Orthorhombic Ti3SnO from first principles

The starting structure is a calculated one from the Open Quantum Materials Database.

How was it computed?
The geometry is from r2SCAN (VASP, 520 eV cutoff) under symmetry constraints. Single-point runs followed with optPBE-vdW (VASP). Values from PBEsol (GPAW) and the machine-learned potential PET-OMat-S follow a separate relaxation.

Computing times, on virtual CPUs of a shared Intel Xeon server
Method | k-points | One run
r2SCAN (VASP) | 10×10×4 | not given
r2SCAN (GPAW) | 10×10×4 | 26 min on 8 CPUs
PBEsol (GPAW) | 10×10×4 | 7.7 min on 8 CPUs
optPBE-vdW (VASP) | 10×10×4 | not given
rSCAN (VASP) | 10×10×4 | not given
PET-OMat-S | n/a | under 1 s on 1 CPU
PBEsol+DMFT (w2dynamics) | 12×12×4 | not given
One run is the wall time to compute the 10-atom cell from scratch, at fixed geometry with those k-points, plus any analysis of its bands, orbitals and charges, which differs between methods. DMFT's k-points and times are for primitive cells, which can have fewer atoms, and one run covers its bands and all the iterations of its loop.

optPBE-vdW is a nonlocal van der Waals functional whose exchange was fitted to molecular dimers. The density of states is a broadened average over interpolated bands, and can be 20% or more from the value at the Fermi level itself.

Where are the atoms?
The crystal is orthorhombic, Cmcm (No. 63), with a = 3.134 Å, b = 11.204 Å, c = 8.476 Å. Its sites are O 4a (0, 0, 0); Ti 4c (0, 0.0286, 3/4), 8f (0, 0.6212, 0.036); Sn 4c (0, 0.2568, 1/4).

What does the calculation predict?
Property | Method and value
Formation energy (eV/atom) | r2SCAN gives −1.325, PBEsol gives −1.328
Volume per atom (Å³) | r2SCAN gives 14.88, PBEsol gives 14.54, PET-OMat-S gives 15.07
Bulk modulus (GPa) | PET-OMat-S gives 125
Density of states within 0.4 eV of E_F (states/eV per atom) | r2SCAN gives 0.75, PBEsol gives 0.79, optPBE-vdW gives 0.82

It has no band gap in r2SCAN, and the states at the Fermi level are mainly Ti d. Dynamical mean-field theory (PBEsol+DMFT in w2dynamics; U = 4.6 eV and J = 0.57 eV on Ti d; a static U of 8 eV on O p) describes the paramagnet at 600 K. Such results depend on U and J, and some true Mott insulators stay metals. The paramagnet is a Fermi liquid. It has a mass enhancement of 1.3 and no large unscreened d moment.

What is known of its stability?
At 0 K, PET-OMat-S finds no imaginary vibration in a supercell of 80 atoms.